Computed properties of TiSnTe4 (P3m1)

TiSnTe4 was modelled from WSnSe4 (P3m1; itself made from SnS2 by substitution) by replacing Se by Te, then replacing W by Ti.

How was it computed?
Structure relaxed by rVV10 in the program VASP.

Computing times, on virtual CPUs of a shared Intel Xeon (Granite Rapids) server
Method | k-points | One run
rVV10 (VASP) | 11×11×3 | 2.9 min on 2 CPUs
One run is the wall time to compute the 6-atom cell from scratch, at fixed geometry with those k-points, plus any analysis of its bands, orbitals and charges, which differs between methods.

The density of states is a broadened average over interpolated bands, and can be 20% or more from the value at the Fermi level itself. The geometry comes from the rVV10 functional, which tends to make lattice constants too large, by up to about 3%.

Where are the atoms?
Trigonal, P3m1 (No. 156), with a = 4.041 Å, c = 13.297 Å
Te 1c (2/3, 1/3, 0.7498), 1b (1/3, 2/3, 0.2632), 1a (0, 0, 0.9814), 1a (0, 0, 0.5048)
Sn 1c (2/3, 1/3, 0.1230)
Ti 1b (1/3, 2/3, 0.6278)

What does the calculation predict?
Property | rVV10
Formation energy (eV/atom) | −0.310
Volume per atom (Å³) | 31.34
Density of states at E_F (states/eV per atom) | 0.65

It has no band gap in rVV10, and the states at the Fermi level are mainly Te p and Ti d.